Relaxed structures: HfZr3O8

Biaxial strain was applied to HfZr3O8 in the (001) plane. Positive strain is tensile. Indices refer to the conventional cell of the ordered crystal (Amm2). On the tetragonal axes of the simpler crystal in which Zr and Hf aren't told apart, (001) is of the type {001}. The atoms and the rest of the lattice relaxed, so that the only stress is the imposed one.

HfZr3O8 (Amm2), -0.75% biaxial strain in the (001) plane, relaxed in PBE (VASP):
{"group": "Amm2", "cell": {"a": 3.588, "b": 7.172, "c": 10.57}, "sites": [["Hf", "2b", 0.5, 0, 0.5007], ["O", "2a", 0, 0, 0.098], ["O", "2a", 0, 0, 0.3481], ["O", "2a", 0, 0, 0.5959], ["O", "2a", 0, 0, 0.8478], ["O", "4e", 0.5, 0.2474, 0.652], ["O", "4e", 0.5, 0.2485, 0.403], ["Zr", "2b", 0.5, 0, 0.9994], ["Zr", "4d", 0, 0.2497, 0.25]]}

HfZr3O8 (Amm2), +0.75% biaxial strain in the (001) plane, relaxed in PBE (VASP):
{"group": "Amm2", "cell": {"a": 3.642, "b": 7.28, "c": 10.504}, "sites": [["Hf", "2b", 0.5, 0, 0.5008], ["O", "2a", 0, 0, 0.0968], ["O", "2a", 0, 0, 0.3469], ["O", "2a", 0, 0, 0.5949], ["O", "2a", 0, 0, 0.8467], ["O", "4e", 0.5, 0.2472, 0.6532], ["O", "4e", 0.5, 0.2484, 0.4042], ["Zr", "2b", 0.5, 0, 0.9993], ["Zr", "4d", 0, 0.2497, 0.25]]}

HfZr3O8 (Amm2), +1.5% biaxial strain in the (001) plane, relaxed in PBE (VASP):
{"group": "Amm2", "cell": {"a": 3.669, "b": 7.335, "c": 10.476}, "sites": [["Hf", "2b", 0.5, 0, 0.5009], ["O", "2a", 0, 0, 0.0961], ["O", "2a", 0, 0, 0.3462], ["O", "2a", 0, 0, 0.5942], ["O", "2a", 0, 0, 0.846], ["O", "4e", 0.5, 0.247, 0.6538], ["O", "4e", 0.5, 0.2484, 0.4048], ["Zr", "2b", 0.5, 0, 0.9992], ["Zr", "4d", 0, 0.2497, 0.25]]}

HfZr3O8 (Amm2), +1.5% biaxial strain in the (001) plane, other dimensions held, relaxed in PBE (VASP):
{"group": "Amm2", "cell": {"a": 3.669, "b": 7.335, "c": 10.535}, "sites": [["Hf", "2b", 0.5, 0, 0.5009], ["O", "2a", 0, 0, 0.0952], ["O", "2a", 0, 0, 0.3453], ["O", "2a", 0, 0, 0.5934], ["O", "2a", 0, 0, 0.8452], ["O", "4e", 0.5, 0.247, 0.6547], ["O", "4e", 0.5, 0.2484, 0.4057], ["Zr", "2b", 0.5, 0, 0.9992], ["Zr", "4d", 0, 0.2497, 0.25]]}
